Computed properties of Ru2IrNi (Pmm2)

The starting structure is that of Ru (P6_3/mmc), with 1/4 of the Ru replaced by Ir and 1/4 of the Ru replaced by Ni in one ordered arrangement.

Structure relaxed by PBEsol in the program Quantum ESPRESSO. Relaxed separately: the machine-learned potential PET-OMat-S.

Computing times, on virtual CPUs of a shared server
Method | k-points | One run
PBEsol (Quantum ESPRESSO) | 14×9×8 | 1.7 min on 8 CPUs
r2SCAN (VASP) | 14×9×8 | not given
PET-OMat-S | n/a | under 1 s on 1 CPU
One run is the wall time to compute the 4-atom cell from scratch, at fixed geometry with those k-points, plus any analysis of its bands, orbitals and charges, which differs between methods.

The density of states is a broadened average over interpolated bands, and can be 20% or more from the value at the Fermi level itself. The properties listed below are for a state with no moment on Ni. The Fermi velocity is from interpolated bands, which at times puts it 10 to 20% too low. The k-mesh alone can make changes of about 3% in the density of states, so its trend here is hardly resolved.

Property | PBEsol | PET-OMat-S
Formation energy (eV/atom) | 0.057 | 0.053
Volume per atom (Å³) | 12.89 | 13.35
Bulk modulus (GPa) | n/a | 285
Density of states at E_F (states/eV per atom) | 1.19 | n/a
Mean Fermi velocity (10⁵ m/s) | 3.1 | n/a

It has no band gap in PBEsol, and the states at the Fermi level are mainly Ru d and Ni d.

At 0 K, PET-OMat-S finds no imaginary vibration in a supercell of 64 atoms. In PBEsol it is unstable against its elements.

The crystal is orthorhombic (Pmm2). Its primitive cell in POSCAR format:
Ru2IrNi
1.0
2.684 0 0
0 4.1953 0
0 0 4.5799
Ni Ru Ir
1 2 1
Direct
0 0.5 0.6645
0.5 0 0.8307
0.5 0.5 0.1618
0 0 0.3431